Bi4SeTe5 (C2/m)

The starting structure is a calculated one from the Alexandria database (agm006108827).

How was it computed?
Our DFT code relaxed the cell in r2SCAN, with our DFT code's soft PAW datasets, plane waves to 500 eV, Gaussian smearing of 0.1 eV. A copy was also relaxed with the hybrid HSE06 (our DFT code), PBEsol (our DFT code) and the machine-learned potential PET-OMat-S.

Computing times, on virtual CPUs of a shared AMD EPYC server
Method | k-points | One run
r2SCAN (our DFT code) | 7×4×7 | 91 s on 2 CPUs
r2SCAN (VASP) | 7×4×7 | not given
PBEsol (our DFT code) | 7×4×7 | 1.7 min on 1 CPU
r2SCAN+SOC (our DFT code) | 7×4×7 | 1.7 min on 6 CPUs
MVS (VASP) | 7×4×7 | not given
HISS (our DFT code) | 4×2×4 | 87 s on 2 CPUs
HSE06 (our DFT code) | 7×4×7 | 58 s on 16 CPUs
PET-OMat-S | n/a | under 1 s on 1 CPU
One run is the wall time to compute the 10-atom cell from scratch, at fixed geometry with those k-points, plus any analysis of its bands, orbitals and charges, which differs between methods.

Spin-orbit coupling is left out of the properties listed below, though the crystal holds Bi and Te.

Where are the atoms?
The crystal is monoclinic (C2/m). Its primitive cell in fractional coordinates:
a, b, c = 4.391, 8.677, 9.994 Å; α, β, γ = 102.67°, 102.69°, 90°
Se 0 0.5 0
Te 0 0 0
Te 0.3282 0.683 0.6563
Te 0.6718 0.317 0.3437
Te 0.334 0.164 0.668
Te 0.666 0.836 0.332
Bi 0.1724 0.5757 0.3448
Bi 0.8276 0.4243 0.6552
Bi 0.4847 0.2448 0.9695
Bi 0.5153 0.7552 0.0305

What does the calculation predict?
Property | r2SCAN | HSE06 | PBEsol | PET-OMat-S
Band gap (eV) | 0.03 | 0.15 | 0.00 | n/a
Formation energy (eV/atom) | −0.209 | −0.191 | −0.152 | −0.180
Volume per atom (Å³) | 36.20 | 35.89 | 34.01 | 36.59
Bulk modulus (GPa) | n/a | n/a | n/a | 20
Highest TO phonon at Γ (cm⁻¹) | n/a | n/a | 139 | 142

MVS in the program VASP disagrees on the band gap, giving 0.39 eV.

What is known of its stability?
At 0 K, PBEsol finds it unstable, with imaginary vibration at the zone centre (down to 52i cm⁻¹).